Relaxed structures: NbWS2Se2

Biaxial strain was applied to NbWS2Se2 in the (0001) plane. Positive strain is tensile. The atoms and the rest of the lattice relaxed, so that the only stress is the imposed one.

NbWS2Se2 (P3m1), +1% biaxial strain in the (0001) plane, relaxed in PBE+D3(BJ) (GPAW):
{"group": "P3m1", "cell": {"a": 3.317, "c": 12.299}, "sites": [["Nb", "1b", "1/3", "2/3", 0.2609], ["S", "1b", "1/3", "2/3", 0.618], ["S", "1c", "2/3", "1/3", 0.3851], ["Se", "1b", "1/3", "2/3", 0.8768], ["Se", "1c", "2/3", "1/3", 0.1194], ["W", "1c", "2/3", "1/3", 0.7399]]}

NbWS2Se2 (P3m1), +2% biaxial strain in the (0001) plane, relaxed in PBE+D3(BJ) (GPAW):
{"group": "P3m1", "cell": {"a": 3.35, "c": 12.26}, "sites": [["Nb", "1b", "1/3", "2/3", 0.2608], ["S", "1b", "1/3", "2/3", 0.6187], ["S", "1c", "2/3", "1/3", 0.3844], ["Se", "1b", "1/3", "2/3", 0.8765], ["Se", "1c", "2/3", "1/3", 0.1196], ["W", "1c", "2/3", "1/3", 0.7401]]}
